Relaxed structures: Mg2Mo3O8

In Mg2Mo3O8, one Mo atom in 6 was replaced by V, In or Bi. All runs used one cell of 26 atoms, in which the atoms and the lattice relaxed.

Mg2Mo3O8 (P63mc), relaxed in r2SCAN (doubtful: the reference from which the result counts may be unsound):
{"group": "P6_3mc", "cell": {"a": 5.752, "c": 10.34}, "sites": [["Mg", "2b", "1/3", "2/3", 0.0197], ["Mg", "2b", "1/3", "2/3", 0.4143], ["Mo", "6c", 0.1826, 0.3652, 0.6997], ["O", "2a", 0, 0, 0.1034], ["O", "2b", "1/3", "2/3", 0.8369], ["O", "6c", 0.0329, 0.5164, 0.5689], ["O", "6c", 0.1689, 0.3377, 0.2926]]}

V substituting for Mo in Mg2Mo3O8 (P63mc), 1 in 6, spin-polarized, relaxed in r2SCAN (doubtful: the cells may differ in a second way, such as a distortion that only some of them made, so their differences needn't come from the stated change):
26
Lattice="5.7521 -0.0225 -0.029 -2.8955 4.9702 0.029 -0.046 0.0265 10.0625" pbc="T T T"
O 2.838 0.129 0.661
O 1.517 2.422 0.656
O 4.164 2.426 0.661
O 5.717 -0.002 0.986
Mo 1.54 0.911 2.012
Mo 4.152 0.901 1.999
Mo 2.838 3.158 2.012
O -0.027 1.68 2.992
O -1.463 4.143 3.014
O 1.388 4.131 2.992
O 2.855 1.65 3.421
Mg -0.032 3.317 4.277
Mg 2.822 1.669 5.303
O -2.801 4.915 5.674
O 1.248 2.578 5.841
O -1.323 2.562 5.906
O -0.024 4.813 5.906
Mo -0.068 1.467 7.004
V -1.606 4.225 7.02
Mo 1.552 4.273 7.004
O 1.431 0.819 8.042
O 2.863 3.299 8.042
O -0.037 3.32 8.052
O 4.29 0.822 8.188
Mg 2.806 1.679 9.275
Mg -0.086 3.348 10.003

V substituting for Mo in Mg2Mo3O8 (P63mc), 1 in 6, spin-polarized, relaxed in PBEsol (doubtful: the cells may differ in a second way, such as a distortion that only some of them made, so their differences needn't come from the stated change):
26
Lattice="5.7317 -0.0172 -0.0249 -2.8808 4.9552 0.0249 -0.0386 0.0223 10.0778" pbc="T T T"
O 2.829 0.13 0.674
O 1.511 2.42 0.666
O 4.153 2.423 0.674
O 5.695 0.004 0.997
Mo 1.532 0.91 2.016
Mo 4.139 0.902 2.007
Mo 2.829 3.157 2.016
O -0.027 1.674 2.995
O -1.46 4.135 3.013
O 1.388 4.124 2.995
O 2.844 1.65 3.413
Mg -0.033 3.311 4.293
Mg 2.825 1.661 5.307
O -2.778 4.896 5.679
O -1.309 2.56 5.91
O 1.253 2.569 5.856
O -0.021 4.792 5.91
Mo -0.054 1.463 7.011
V -1.601 4.216 7.024
Mo 1.557 4.254 7.011
O 1.439 0.8 8.061
O -0.028 3.308 8.05
O 2.878 3.292 8.061
O 4.288 0.816 8.199
Mg 2.807 1.671 9.295
Mg -0.078 3.337 10.003

In substituting for Mo in Mg2Mo3O8 (P63mc), 1 in 6, relaxed in r2SCAN (doubtful: the reference from which the result counts may be unsound):
26
Lattice="5.9425 -0.101 -0.0359 -3.0588 5.0958 0.0359 -0.0563 0.0325 10.064" pbc="T T T"
Mg -0.028 3.341 0.216
O 2.937 0.107 0.681
O 1.597 2.403 0.68
O 4.255 2.39 0.681
O 5.916 -0.091 1.027
Mo 4.3 0.842 2.011
Mo 1.61 0.89 2.019
Mo 2.914 3.148 2.019
O -0.024 1.703 2.936
O 1.393 4.157 2.936
O -1.557 4.224 3.008
O 2.963 1.614 3.416
Mg -0.048 3.352 4.201
Mg 2.967 1.612 5.318
O 1.321 2.562 5.729
O -1.334 2.596 5.79
O -0.036 4.844 5.79
O 5.719 0.023 5.953
In -1.698 4.305 7.006
Mo -0.029 1.835 7.083
Mo 1.276 4.094 7.083
O 4.345 0.816 7.977
O 1.322 1.027 8.08
O 2.651 3.328 8.08
O -0.215 3.449 8.337
Mg 2.915 1.642 9.222

In substituting for Mo in Mg2Mo3O8 (P63mc), 1 in 6, relaxed in PBEsol (doubtful: the reference from which the result counts may be unsound):
26
Lattice="5.9333 -0.1027 -0.032 -3.0557 5.0872 0.032 -0.0495 0.0287 10.071" pbc="T T T"
Mg -0.02 3.33 0.218
O 2.938 0.104 0.69
O 1.603 2.392 0.687
O 4.252 2.38 0.69
O 5.912 -0.095 1.041
Mo 4.299 0.836 2.015
Mo 1.611 0.883 2.022
Mo 2.914 3.14 2.022
O -0.019 1.694 2.932
O 1.397 4.146 2.932
O -1.554 4.215 3.006
O 2.962 1.608 3.406
Mg -0.045 3.344 4.202
Mg 2.957 1.61 5.318
O 1.315 2.559 5.737
O -1.326 2.589 5.788
O -0.033 4.831 5.788
O 5.708 0.022 5.958
In -1.696 4.297 7.011
Mo -0.031 1.83 7.085
Mo 1.273 4.089 7.085
O 4.339 0.813 7.976
O 1.318 1.032 8.089
O 2.639 3.32 8.09
O -0.21 3.439 8.34
Mg 2.918 1.633 9.236

Bi substituting for Mo in Mg2Mo3O8 (P63mc), 1 in 6, relaxed in r2SCAN (doubtful: the reference from which the result counts may be unsound):
26
Lattice="6.0332 -0.1434 -0.0252 -3.1408 5.1528 0.0254 -0.0377 0.0223 10.1374" pbc="T T T"
Mg -0.013 3.344 0.274
O 2.987 0.086 0.679
O 1.634 2.393 0.68
O 4.309 2.375 0.679
O 6.02 -0.139 1.038
Mo 4.375 0.81 2.005
Mo 1.645 0.877 2.007
Mo 2.953 3.142 2.007
O -0.021 1.712 2.896
O 1.396 4.166 2.896
O -1.603 4.261 2.981
O 3.007 1.6 3.394
Mg -0.05 3.364 4.17
Mg 3.05 1.575 5.294
O -1.305 2.565 5.682
O 0.016 4.853 5.682
O 1.399 2.528 5.829
O 5.783 -0.003 6.034
Bi -1.696 4.316 7.005
Mo -0.022 1.844 7.142
Mo 1.282 4.1 7.142
O 4.345 0.827 7.96
O 1.277 1.107 8.206
O 2.57 3.345 8.205
O -0.136 3.414 8.472
Mg 2.954 1.632 9.3

Bi substituting for Mo in Mg2Mo3O8 (P63mc), 1 in 6, relaxed in PBEsol (doubtful: the reference from which the result counts may be unsound):
26
Lattice="6.0191 -0.1412 -0.0192 -3.1318 5.1404 0.0191 -0.0277 0.0157 10.1454" pbc="T T T"
Mg -0.003 3.33 0.275
O 2.987 0.085 0.688
O 1.64 2.383 0.685
O 4.304 2.366 0.688
O 2.88 5 1.074
Mo 4.371 0.807 2.011
Mo 1.645 0.869 2.011
Mo 2.954 3.134 2.011
O -0.014 1.703 2.892
O 1.402 4.155 2.893
O -1.596 4.25 2.979
O 3.005 1.594 3.386
Mg -0.044 3.355 4.171
Mg 3.039 1.576 5.296
O -1.293 2.552 5.68
O 0.024 4.838 5.684
O 1.393 2.526 5.835
O 5.771 -0.003 6.042
Bi -1.684 4.299 7.022
Mo -0.022 1.834 7.14
Mo 1.283 4.095 7.14
O 4.339 0.827 7.957
O 1.278 1.106 8.211
O 2.562 3.337 8.214
O -0.123 3.401 8.475
Mg 2.957 1.623 9.316
